Relaxed structures: Pt7In

In Pt7In, one In atom in 4 was replaced by Ge or Hg. All runs used one cell of 32 atoms, in which the atoms and the lattice relaxed.

Pt7In (Fm-3m), relaxed in r2SCAN+SOC:
{"group": "Fm-3m", "cell": {"a": 7.951}, "sites": [["In", "4b", 0, 0, 0.5], ["Pt", "4a", 0, 0, 0], ["Pt", "24d", 0, 0.25, 0.25]]}

Ge substituting for In in Pt7In (Fm-3m), 1 in 4, relaxed in r2SCAN:
{"group": "Pm-3m", "cell": {"a": 7.933}, "sites": [["Ge", "1b", 0.5, 0.5, 0.5], ["In", "3d", 0, 0, 0.5], ["Pt", "1a", 0, 0, 0], ["Pt", "3c", 0, 0.5, 0.5], ["Pt", "12i", 0, 0.2501, 0.2501], ["Pt", "12j", 0.2522, 0.2522, 0.5]]}

Ge substituting for In in Pt7In (Fm-3m), 1 in 4, relaxed in PBEsol:
{"group": "Pm-3m", "cell": {"a": 7.89}, "sites": [["Ge", "1b", 0.5, 0.5, 0.5], ["In", "3d", 0, 0, 0.5], ["Pt", "1a", 0, 0, 0], ["Pt", "3c", 0, 0.5, 0.5], ["Pt", "12i", 0, 0.2502, 0.2502], ["Pt", "12j", 0.2522, 0.2522, 0.5]]}

Ge substituting for In in Pt7In (Fm-3m), 1 in 4, relaxed in r2SCAN+SOC:
{"group": "Pm-3m", "cell": {"a": 7.932}, "sites": [["Ge", "1b", 0.5, 0.5, 0.5], ["In", "3d", 0, 0, 0.5], ["Pt", "1a", 0, 0, 0], ["Pt", "3c", 0, 0.5, 0.5], ["Pt", "12i", 0, 0.2502, 0.2502], ["Pt", "12j", 0.2523, 0.2523, 0.5]]}

Ge substituting for In in Pt7In (Fm-3m), 1 in 4, relaxed in HSE06:
{"group": "Pm-3m", "cell": {"a": 7.91}, "sites": [["Ge", "1b", 0.5, 0.5, 0.5], ["In", "3d", 0, 0, 0.5], ["Pt", "1a", 0, 0, 0], ["Pt", "3c", 0, 0.5, 0.5], ["Pt", "12i", 0, 0.2502, 0.2502], ["Pt", "12j", 0.2524, 0.2524, 0.5]]}

Hg substituting for In in Pt7In (Fm-3m), 1 in 4, relaxed in r2SCAN:
{"group": "Pm-3m", "cell": {"a": 7.954}, "sites": [["Hg", "1b", 0.5, 0.5, 0.5], ["In", "3d", 0, 0, 0.5], ["Pt", "1a", 0, 0, 0], ["Pt", "3c", 0, 0.5, 0.5], ["Pt", "12i", 0, 0.2497, 0.2497], ["Pt", "12j", 0.2485, 0.2485, 0.5]]}

Hg substituting for In in Pt7In (Fm-3m), 1 in 4, relaxed in PBEsol:
{"group": "Pm-3m", "cell": {"a": 7.909}, "sites": [["Hg", "1b", 0.5, 0.5, 0.5], ["In", "3d", 0, 0, 0.5], ["Pt", "1a", 0, 0, 0], ["Pt", "3c", 0, 0.5, 0.5], ["Pt", "12i", 0, 0.2498, 0.2498], ["Pt", "12j", 0.2488, 0.2488, 0.5]]}

Hg substituting for In in Pt7In (Fm-3m), 1 in 4, relaxed in r2SCAN+SOC:
{"group": "Pm-3m", "cell": {"a": 7.952}, "sites": [["Hg", "1b", 0.5, 0.5, 0.5], ["In", "3d", 0, 0, 0.5], ["Pt", "1a", 0, 0, 0], ["Pt", "3c", 0, 0.5, 0.5], ["Pt", "12i", 0, 0.2498, 0.2498], ["Pt", "12j", 0.2487, 0.2487, 0.5]]}

Hg substituting for In in Pt7In (Fm-3m), 1 in 4, relaxed in HSE06:
{"group": "Pm-3m", "cell": {"a": 7.931}, "sites": [["Hg", "1b", 0.5, 0.5, 0.5], ["In", "3d", 0, 0, 0.5], ["Pt", "1a", 0, 0, 0], ["Pt", "3c", 0, 0.5, 0.5], ["Pt", "12i", 0, 0.2497, 0.2497], ["Pt", "12j", 0.2485, 0.2485, 0.5]]}
